Crystal record: CdHgZn2Sn4Sb8 (C2)

This crystal was built from HgZnSn2Sb4 (I-4) by rearranging the Sn and Hg atoms into a pattern of space group Ama2, then replacing 50% of the Hg by Cd in an ordered pattern.

Structure relaxed by r2SCAN in the program VASP. Also run on that structure: the hybrid HSE06 (VASP). Relaxed separately: PBEsol (VASP) and the machine-learned potential MACE-MPA-0.

Computing times, on virtual CPUs of a shared AMD EPYC server
Method | k-points | One run
r2SCAN (VASP) | 4×4×4 | not given
r2SCAN (GPAW) | 4×4×4 | 30 min on 8 CPUs
PBEsol (VASP) | 4×4×4 | not given
HSE06 (VASP) | 4×4×4 | not given
MACE-MPA-0 | n/a | under 1 s on 1 CPU
One run is the wall time to compute the 16-atom cell from scratch, at fixed geometry with those k-points, plus any analysis of its bands, orbitals and charges, which differs between methods. HSE06 (VASP) takes its exact exchange from every second k-point along each axis.

HSE06 tends to make a metal's bands too wide and its moments too large, so a GGA is often nearer to measurement. The density of states is a broadened average over interpolated bands, and can be 20% or more from the value at the Fermi level itself.

Monoclinic, C2 (No. 5), with a = 9.085 Å, b = 12.946 Å, c = 9.079 Å, β = 90.1°
Zn 4c (0.237, 0.7479, 0.249)
Sn 2a (0, 0.5084, 0), 4c (0.263, 0.2515, 0.249), 2b (0, 0.5076, 1/2)
Cd 2b (0, 0.9951, 1/2)
Sb 4c (0.263, 0.6285, 0.011), 4c (0.240, 0.1304, 0.512), 4c (0.012, 0.3679, 0.750), 4c (0.016, 0.8741, 0.252)
Hg 2a (0, 0.9885, 0)

Property | r2SCAN | HSE06 | PBEsol | MACE-MPA-0
Formation energy (eV/atom) | −0.040 | n/a | 0.031 | −0.004
Volume per atom (Å³) | 33.37 | n/a | 32.76 | 34.13
Bulk modulus (GPa) | n/a | n/a | n/a | 39
Density of states within 0.4 eV of E_F (states/eV per atom) | 0.15 | 0.09 | 0.19 | n/a

It has no band gap in r2SCAN. It has none in HSE06 either.

At 0 K, MACE-MPA-0 finds no imaginary vibration in a supercell of 64 atoms.